Relaxed structures: SnHgTeSe

A uniaxial stress strained a sheet of SnHgTeSe in its plane, at right angles to a shortest lattice vector. Positive strain is tensile. The atoms and the rest of the lattice relaxed, so that the only stress is the imposed one.

A sheet of SnHgTeSe, relaxed in PBE (VASP):
8
Lattice="0 5.9083 0 -5.9888 0 0 0 0 16.368" pbc="T T F"
Te -3.558 2.399 6.355
Se -0.563 5.353 6.713
Sn -3.558 5.353 7.019
Sn -0.563 2.399 7.059
Hg -3.558 2.399 9.653
Se -3.558 5.353 9.727
Hg -0.563 5.353 9.655
Te -0.563 2.399 10.078

A sheet of SnHgTeSe, -1.5% uniaxial strain in its plane, at right angles to a shortest lattice vector, relaxed in PBE (VASP):
8
Lattice="0 5.9561 0 -5.8992 0 0 0 0 16.368" pbc="T T F"
Te -3.504 2.418 6.341
Se -0.555 5.396 6.712
Sn -3.504 5.396 7.017
Sn -0.555 2.418 7.063
Hg -3.504 2.418 9.644
Se -3.504 5.396 9.735
Hg -0.555 5.396 9.672
Te -0.555 2.418 10.075

A sheet of SnHgTeSe, -0.75% uniaxial strain in its plane, at right angles to a shortest lattice vector, relaxed in PBE (VASP):
8
Lattice="0 5.9292 0 -5.9441 0 0 0 0 16.368" pbc="T T F"
Te -3.531 2.407 6.347
Se -0.559 5.372 6.713
Sn -3.531 5.372 7.016
Sn -0.559 2.407 7.064
Hg -3.531 2.407 9.646
Se -3.531 5.372 9.728
Hg -0.559 5.372 9.665
Te -0.559 2.407 10.08

A sheet of SnHgTeSe, +0.75% uniaxial strain in its plane, at right angles to a shortest lattice vector, relaxed in PBE (VASP):
8
Lattice="0 5.8942 0 -6.034 0 0 0 0 16.368" pbc="T T F"
Te -3.584 2.393 6.362
Se -0.567 5.34 6.715
Sn -3.584 5.34 7.027
Sn -0.567 2.393 7.059
Hg -3.584 2.393 9.644
Hg -0.567 5.34 9.645
Se -3.584 5.34 9.732
Te -0.567 2.393 10.077

A sheet of SnHgTeSe, +1.5% uniaxial strain in its plane, at right angles to a shortest lattice vector, relaxed in PBE (VASP):
8
Lattice="0 5.883 0 -6.0789 0 0 0 0 16.368" pbc="T T F"
Te -3.611 2.388 6.372
Se -0.572 5.33 6.713
Sn -3.611 5.33 7.032
Sn -0.572 2.388 7.051
Hg -0.572 5.33 9.635
Hg -3.611 2.388 9.655
Se -3.611 5.33 9.735
Te -0.572 2.388 10.066

A sheet of SnHgTeSe, +1.5% uniaxial strain in its plane, at right angles to a shortest lattice vector, other dimensions held, relaxed in PBE (VASP):
8
Lattice="0 5.909 0 -6.0789 0 0 0 0 16.368" pbc="T T F"
Te -3.611 2.399 6.38
Se -0.572 5.353 6.716
Sn -3.611 5.353 7.032
Sn -0.572 2.399 7.05
Hg -0.572 5.353 9.631
Hg -3.611 2.399 9.651
Se -3.611 5.353 9.736
Te -0.572 2.399 10.062
